Relaxed structures: Sr3OS2

In Sr3OS2, every S atom was replaced by Se or Te. Each began in the structure of Sr3OS2, and the atoms and the lattice relaxed within its symmetry.

Sr3OS2 (P-3m1), relaxed in PBEsol (VASP):
{"group": "P-3m1", "cell": {"a": 4.011, "c": 9.951}, "sites": [["O", "1b", 0, 0, 0.5], ["S", "2d", "1/3", "2/3", 0.8197], ["Sr", "1a", 0, 0, 0], ["Sr", "2d", "1/3", "2/3", 0.3606]]}

Sr3OS2 (P-3m1), relaxed in r2SCAN (VASP):
{"group": "P-3m1", "cell": {"a": 4.056, "c": 10.037}, "sites": [["O", "1b", 0, 0, 0.5], ["S", "2d", "1/3", "2/3", 0.8195], ["Sr", "1a", 0, 0, 0], ["Sr", "2d", "1/3", "2/3", 0.3608]]}

Sr3OS2 (P-3m1), relaxed in mBEEF (VASP):
{"group": "P-3m1", "cell": {"a": 4.08, "c": 10.094}, "sites": [["O", "1b", 0, 0, 0.5], ["S", "2d", "1/3", "2/3", 0.82], ["Sr", "1a", 0, 0, 0], ["Sr", "2d", "1/3", "2/3", 0.3596]]}

Sr3OSe2 (P-3m1), relaxed in HSE06 (VASP):
{"group": "P-3m1", "cell": {"a": 4.148, "c": 10.355}, "sites": [["O", "1b", 0, 0, 0.5], ["Se", "2d", "1/3", "2/3", 0.8167], ["Sr", "1a", 0, 0, 0], ["Sr", "2d", "1/3", "2/3", 0.3665]]}

Sr3OSe2 (P-3m1), relaxed in PBEsol (VASP):
{"group": "P-3m1", "cell": {"a": 4.107, "c": 10.268}, "sites": [["O", "1b", 0, 0, 0.5], ["Se", "2d", "1/3", "2/3", 0.8165], ["Sr", "1a", 0, 0, 0], ["Sr", "2d", "1/3", "2/3", 0.3671]]}

Sr3OSe2 (P-3m1), relaxed in r2SCAN (VASP):
{"group": "P-3m1", "cell": {"a": 4.157, "c": 10.345}, "sites": [["O", "1b", 0, 0, 0.5], ["Se", "2d", "1/3", "2/3", 0.8163], ["Sr", "1a", 0, 0, 0], ["Sr", "2d", "1/3", "2/3", 0.367]]}

Sr3OSe2 (P-3m1), relaxed in mBEEF (VASP):
{"group": "P-3m1", "cell": {"a": 4.183, "c": 10.409}, "sites": [["O", "1b", 0, 0, 0.5], ["Se", "2d", "1/3", "2/3", 0.817], ["Sr", "1a", 0, 0, 0], ["Sr", "2d", "1/3", "2/3", 0.3655]]}

Sr3OTe2 (P-3m1), unstable to distortion according to a learned potential, relaxed in HSE06 (VASP):
{"group": "P-3m1", "cell": {"a": 4.324, "c": 10.996}, "sites": [["O", "1b", 0, 0, 0.5], ["Sr", "1a", 0, 0, 0], ["Sr", "2d", "1/3", "2/3", 0.3774], ["Te", "2d", "1/3", "2/3", 0.8114]]}

Sr3OTe2 (P-3m1), unstable to distortion according to a learned potential, relaxed in PBEsol (VASP):
{"group": "P-3m1", "cell": {"a": 4.272, "c": 10.893}, "sites": [["O", "1b", 0, 0, 0.5], ["Sr", "1a", 0, 0, 0], ["Sr", "2d", "1/3", "2/3", 0.3783], ["Te", "2d", "1/3", "2/3", 0.811]]}

Sr3OTe2 (P-3m1), unstable to distortion according to a learned potential, relaxed in r2SCAN (VASP):
{"group": "P-3m1", "cell": {"a": 4.341, "c": 10.968}, "sites": [["O", "1b", 0, 0, 0.5], ["Sr", "1a", 0, 0, 0], ["Sr", "2d", "1/3", "2/3", 0.378], ["Te", "2d", "1/3", "2/3", 0.8108]]}

Sr3OTe2 (P-3m1), unstable to distortion according to a learned potential, relaxed in mBEEF (VASP):
{"group": "P-3m1", "cell": {"a": 4.369, "c": 11.043}, "sites": [["O", "1b", 0, 0, 0.5], ["Sr", "1a", 0, 0, 0], ["Sr", "2d", "1/3", "2/3", 0.3761], ["Te", "2d", "1/3", "2/3", 0.8118]]}

Sr3OSe2 (P-3m1), held on the lattice of Sr3OS2, relaxed in HSE06 (VASP):
{"group": "P-3m1", "cell": {"a": 4.049, "c": 10.038}, "sites": [["O", "1b", 0, 0, 0.5], ["Se", "2d", "1/3", "2/3", 0.8155], ["Sr", "1a", 0, 0, 0], ["Sr", "2d", "1/3", "2/3", 0.369]]}

Sr3OSe2 (P-3m1), held on the lattice of Sr3OS2, relaxed in PBEsol (VASP):
{"group": "P-3m1", "cell": {"a": 4.011, "c": 9.951}, "sites": [["O", "1b", 0, 0, 0.5], ["Se", "2d", "1/3", "2/3", 0.8153], ["Sr", "1a", 0, 0, 0], ["Sr", "2d", "1/3", "2/3", 0.3695]]}

Sr3OSe2 (P-3m1), held on the lattice of Sr3OS2, relaxed in r2SCAN (VASP):
{"group": "P-3m1", "cell": {"a": 4.056, "c": 10.038}, "sites": [["O", "1b", 0, 0, 0.5], ["Se", "2d", "1/3", "2/3", 0.8151], ["Sr", "1a", 0, 0, 0], ["Sr", "2d", "1/3", "2/3", 0.3695]]}

Sr3OSe2 (P-3m1), held on the lattice of Sr3OS2, relaxed in mBEEF (VASP):
{"group": "P-3m1", "cell": {"a": 4.08, "c": 10.095}, "sites": [["O", "1b", 0, 0, 0.5], ["Se", "2d", "1/3", "2/3", 0.8158], ["Sr", "1a", 0, 0, 0], ["Sr", "2d", "1/3", "2/3", 0.368]]}
